Relaxed structures: ZrS2

In ZrS2, every S atom was replaced by Se or Te. Each began in the structure of ZrS2, and the atoms and the lattice relaxed within its symmetry.

ZrS2 (C2/m), relaxed in LDA (GPAW):
{"group": "C2/m", "cell": {"a": 18.683, "b": 3.61, "c": 5.673, "beta": 91.21}, "sites": [["S", "4i", 0.0528, 0.5, 0.2539], ["S", "4i", 0.1151, 0, 0.7647], ["S", "4i", 0.2169, 0, 0.2542], ["Zr", "2a", 0, 0, 0], ["Zr", "4i", 0.1671, 0.5, 0.5149]]}

ZrSe2 (C2/m), relaxed in r2SCAN (VASP):
{"group": "C2/m", "cell": {"a": 19.866, "b": 3.83, "c": 6.197, "beta": 90.88}, "sites": [["Se", "4i", 0.0546, 0.5, 0.2422], ["Se", "4i", 0.1126, 0, 0.7496], ["Se", "4i", 0.2186, 0, 0.2572], ["Zr", "2a", 0, 0, 0], ["Zr", "4i", 0.1671, 0.5, 0.511]]}

ZrSe2 (C2/m), relaxed in PBEsol (VASP):
{"group": "C2/m", "cell": {"a": 19.753, "b": 3.749, "c": 6.029, "beta": 91.24}, "sites": [["Se", "4i", 0.0533, 0.5, 0.2573], ["Se", "4i", 0.1149, 0, 0.7635], ["Se", "4i", 0.217, 0, 0.2451], ["Zr", "2a", 0, 0, 0], ["Zr", "4i", 0.169, 0.5, 0.5145]]}

ZrSe2 (C2/m), relaxed in LDA (GPAW):
{"group": "C2/m", "cell": {"a": 19.598, "b": 3.706, "c": 5.896, "beta": 91.19}, "sites": [["Se", "4i", 0.0524, 0.5, 0.264], ["Se", "4i", 0.1157, 0, 0.7684], ["Se", "4i", 0.217, 0, 0.2394], ["Zr", "2a", 0, 0, 0], ["Zr", "4i", 0.1696, 0.5, 0.5141]]}

ZrTe2 (C2/m), relaxed in r2SCAN (VASP):
{"group": "C2/m", "cell": {"a": 21.511, "b": 4.041, "c": 6.619, "beta": 90.89}, "sites": [["Te", "4i", 0.0544, 0.5, 0.2548], ["Te", "4i", 0.1134, 0, 0.7557], ["Te", "4i", 0.2183, 0, 0.2409], ["Zr", "2a", 0, 0, 0], ["Zr", "4i", 0.1703, 0.5, 0.5114]]}

ZrTe2 (C2/m), relaxed in PBEsol (VASP):
{"group": "C2/m", "cell": {"a": 21.202, "b": 3.874, "c": 6.406, "beta": 91.07}, "sites": [["Te", "4i", 0.0529, 0.5, 0.2783], ["Te", "4i", 0.1157, 0, 0.7716], ["Te", "4i", 0.2168, 0, 0.2193], ["Zr", "2a", 0, 0, 0], ["Zr", "4i", 0.1738, 0.5, 0.5122]]}

ZrTe2 (C2/m), relaxed in LDA (GPAW):
{"group": "C2/m", "cell": {"a": 20.98, "b": 3.813, "c": 6.321, "beta": 91.0}, "sites": [["Te", "4i", 0.0525, 0.5, 0.2824], ["Te", "4i", 0.1159, 0, 0.7743], ["Te", "4i", 0.2168, 0, 0.2157], ["Zr", "2a", 0, 0, 0], ["Zr", "4i", 0.1743, 0.5, 0.5115]]}

ZrSe2 (C2/m), held on the lattice of ZrS2, relaxed in r2SCAN (VASP):
{"group": "C2/m", "cell": {"a": 18.889, "b": 3.715, "c": 5.947, "beta": 90.72}, "sites": [["Se", "4i", 0.0493, 0.5, 0.2684], ["Se", "4i", 0.1187, 0, 0.775], ["Se", "4i", 0.2168, 0, 0.2359], ["Zr", "2a", 0, 0, 0], ["Zr", "4i", 0.168, 0.5, 0.5099]]}

ZrSe2 (C2/m), held on the lattice of ZrS2, relaxed in PBEsol (VASP):
{"group": "C2/m", "cell": {"a": 18.784, "b": 3.652, "c": 5.812, "beta": 91.16}, "sites": [["Se", "4i", 0.0479, 0.5, 0.2822], ["Se", "4i", 0.1198, 0, 0.782], ["Se", "4i", 0.2154, 0, 0.2225], ["Zr", "2a", 0, 0, 0], ["Zr", "4i", 0.1703, 0.5, 0.5102]]}

ZrSe2 (C2/m), held on the lattice of ZrS2, relaxed in LDA (GPAW):
{"group": "C2/m", "cell": {"a": 18.671, "b": 3.614, "c": 5.673, "beta": 91.21}, "sites": [["Se", "4i", 0.0475, 0.5, 0.2875], ["Se", "4i", 0.1196, 0, 0.7825], ["Se", "4i", 0.2157, 0, 0.2164], ["Zr", "2a", 0, 0, 0], ["Zr", "4i", 0.1711, 0.5, 0.5086]]}
